Crystal record: Sr3Nb2CrO9 (P-3m1)

The starting structure is that of Ba3MnNb2O9 (P-3m1), with Mn replaced by Cr, and Ba replaced by Sr.

VASP relaxed the atoms and the lattice in PBE+U, with PBE PAW potentials (O, Cr_pv, Sr_sv, Nb_pv), a 520 eV cutoff, Gaussian smearing of 0.05 eV, U = 3.7 eV on Cr d and 5×5×3 k-points along the computed cell's own vectors. r2SCAN was run once at that geometry, with no U, from the same starting spins. Its potential for Cr has the 3p shell in the core. The spins are collinear and spin–orbit coupling is left out, so no moment has an orbital part. An atom's moment is the part within a sphere round it, so the atoms' moments needn't add up to the cell's. In a test, such moments on V to Ni lay typically 0.2 to 0.4 μB from measured ordered moments.

Computing times, on virtual CPUs of a shared Intel Xeon server
Method | k-points | Work | Runs | Total CPU time
PBE+U (VASP) | 5×5×3 | 1 cell of 15 atoms, relaxed | 5 | 41 min
r2SCAN (VASP) | 5×5×3 | 1 cell of 15 atoms, fixed geometry | 1 | 15 min
A total includes any relaxation, mostly from another method's geometry, and further runs for band edges, spin states, other properties or references, whose cells and meshes can differ.

In a metal, r2SCAN tends to overstate moments. The PBE+U formation energy is against the pure elements, each relaxed by the same method but with no U on Cr. It includes the fitted corrections of Wang et al. (2021) that the Materials Project uses: −0.687 eV for each O and −1.999 eV for each Cr. In a test on known compounds, such values lay typically 0.05 eV per atom from measured enthalpies, and over 0.18 in one case of ten. It doesn't show whether the crystal is stable against other compounds.

The crystal is trigonal, P-3m1 (No. 164), with a = 5.704 Å, c = 6.992 Å. These and the sites are of the conventional cell, and the computed one has 15 atoms.

Element | Site | Position | Spin moment in PBE+U (μB) | Spin moment in r2SCAN (μB)
O | 3e | 0, 1/2, 0 | 0.01 | 0.02
O | 6i | 0.1654, 0.3307, 0.3347 | −0.01 | 0.01
Cr | 1b | 0, 0, 1/2 | 2.77 | 2.63
Sr | 1a | 0, 0, 0 | 0.00 | 0.00
Sr | 2d | 2/3, 1/3, 0.3397 | 0.00 | 0.00
Nb | 2d | 1/3, 2/3, 0.1749 | −0.38 | −0.37

Net spin moment of the 15-atom cell: PBE+U gives 2.00 μB, r2SCAN gives 2.00 μB
Formation energy: PBE+U gives −3.121 eV/atom
Volume: PBE+U gives 13.13 Å³ per atom

In PBE+U the state given has antiparallel spins that don't cancel, and no gap or one of under 0.1 eV. Its spins started with sizes of 4 μB on Cr and 0.6 μB on Nb. The crystal was first relaxed from a start with parallel spins, and two other patterns of signs were then tried at that geometry. Both ended with much the same moments as the first. An order that wasn't tried may lie lower. The relaxation kept the symmetry of the atoms and their starting spins. Any distortions of under 0.02 Å were then averaged out.